Relaxed structures: Ti6CP5

The amount of O in Ti6CP5 was varied, by putting it in place of one P atom (site 2 of 3) in cells of 24 and 12 atoms. In each cell the atoms and the lattice relaxed.

O substituting for P (site 2 of 3) in Ti6CP5 (P2/m), 10% O, relaxed in PBEsol (Quantum ESPRESSO):
{"group": "C2/m", "cell": {"a": 11.753, "b": 6.683, "c": 10.193, "beta": 125.09}, "sites": [["C", "4f", 0.25, 0.25, 0.5], ["O", "2c", 0, 0, 0.5], ["P", "2d", 0, 0.5, 0.5], ["P", "4i", 0.0005, 0.5, 0.8189], ["P", "4i", 0.0024, 0, 0.1666], ["P", "8j", 0.2409, 0.2562, 0.8186], ["Ti", "4g", 0, 0.2585, 0], ["Ti", "4i", 0.2458, 0, 0.9881], ["Ti", "4i", 0.2491, 0, 0.3601], ["Ti", "4i", 0.2496, 0, 0.644], ["Ti", "8j", 0.0283, 0.2264, 0.3637]]}

O substituting for P (site 2 of 3) in Ti6CP5 (P2/m), 20% O, relaxed in PBEsol (Quantum ESPRESSO):
12
Lattice="0 -3.2786 0 -5.707 0 -0.003 -0.0028 0 -8.4402" pbc="T T T"
P -1.919 -1.639 -6.906
P -4.751 0 -6.92
Ti -3.912 -1.639 -5.329
Ti -0.891 0 -5.338
C -0.001 -1.639 -4.22
O -2.855 0 -4.222
Ti -1.797 -1.639 -3.114
Ti -4.819 0 -3.105
P -3.79 -1.639 -1.537
P -0.959 0 -1.523
Ti 0 -1.639 0
Ti -2.854 0 -0.002
